Relaxed structures: Rb2CuCl2Br2

Films of Rb2CuCl2Br2 with (001) faces were cut to different thicknesses. Each has the bulk's composition, and bare surfaces. The in-plane lattice was held at the bulk's, and all atoms relaxed.

Rb2CuCl2Br2 (Cmce), spin-polarized, relaxed in r2SCAN (VASP):
{"group": "Cmce", "cell": {"a": 16.408, "b": 7.223, "c": 7.221}, "sites": [["Br", "8d", 0.1543, 0, 0], ["Cl", "8f", 0, 0.2211, 0.7789], ["Cu", "4a", 0, 0, 0], ["Rb", "8d", 0.1336, 0, 0.5]]}

The (001) surface of Rb2CuCl2Br2 (Cmce), 3.6 Å film, spin-polarized, relaxed in r2SCAN (VASP):
7
Lattice="8.9636 -0.0194 0 -2.8958 6.617 0 0 0 16.2072" pbc="T T F"
Cl -2.145 4.902 6.88
Cu 0 0 8.104
Br 2.271 0.994 8.104
Rb 5.327 2.331 8.104
Rb 0.741 4.266 8.104
Br 3.797 5.604 8.104
Cl -0.751 1.715 9.328

The (001) surface of Rb2CuCl2Br2 (Cmce), 3.6 Å film, spin-polarized, relaxed in PBEsol (GPAW):
7
Lattice="8.8714 0.0001 0 -2.8518 6.5164 0 0 0 16.2072" pbc="T T F"
Cl -2.108 4.818 6.87
Cu 0 0 8.104
Br 2.251 0.985 8.104
Rb 5.283 2.312 8.104
Rb 0.737 4.205 8.104
Br 3.768 5.531 8.104
Cl -0.743 1.699 9.338

The (001) surface of Rb2CuCl2Br2 (Cmce), 7.1 Å film, spin-polarized, relaxed in r2SCAN (VASP):
14
Lattice="8.9636 -0.0194 0 -2.8958 6.617 0 0 0 19.7639" pbc="T T F"
Cl -2.177 4.975 6.61
Br 2.29 1.023 8.04
Br 3.763 5.61 8.04
Cu -2.845 6.5 8.083
Rb 5.399 2.476 8.186
Rb 0.585 4.311 8.186
Cl -0.672 1.535 9.468
Cl -2.12 4.843 10.296
Rb 2.033 1.003 11.578
Rb 3.951 5.784 11.578
Br 5.211 2.301 11.724
Cu -1.397 3.192 11.681
Br 0.842 4.331 11.724
Cl -0.729 1.666 13.154

The (001) surface of Rb2CuCl2Br2 (Cmce), 7.1 Å film, spin-polarized, relaxed in PBEsol (GPAW):
14
Lattice="8.8714 0.0001 0 -2.8518 6.5164 0 0 0 19.7639" pbc="T T F"
Cl -2.136 4.88 6.633
Br 2.26 1.019 8.061
Br 3.737 5.548 8.061
Cu -2.795 6.387 8.129
Rb 5.352 2.456 8.205
Rb 0.584 4.252 8.205
Cl -0.667 1.523 9.506
Cl -2.093 4.782 10.258
Rb 2.01 0.994 11.559
Cu -1.369 3.129 11.635
Rb 3.926 5.715 11.559
Br 5.163 2.29 11.703
Br 0.834 4.278 11.703
Cl -0.71 1.622 13.131

The (001) surface of Rb2CuCl2Br2 (Cmce), 10.7 Å film, spin-polarized, relaxed in r2SCAN (VASP):
21
Lattice="8.9636 -0.0194 0 -2.8958 6.617 0 0 0 23.3205" pbc="T T F"
Cl -2.188 5 6.545
Br 2.296 1.01 8.034
Br 3.768 5.597 8.034
Rb 5.418 2.442 8.105
Rb 0.598 4.275 8.105
Cu -2.84 6.489 8.071
Cl -0.659 1.505 9.492
Cl -2.103 4.804 10.121
Rb 1.997 0.874 11.66
Br 5.193 2.273 11.66
Cu -1.448 3.309 11.66
Br 0.874 4.325 11.66
Rb 4.071 5.724 11.66
Cl -0.793 1.813 13.2
Cl -2.237 5.112 13.829
Cu -0.056 0.128 15.249
Rb 5.47 2.323 15.215
Rb 0.65 4.156 15.215
Br 2.3 1.001 15.286
Br 3.772 5.588 15.286
Cl -0.708 1.617 16.776
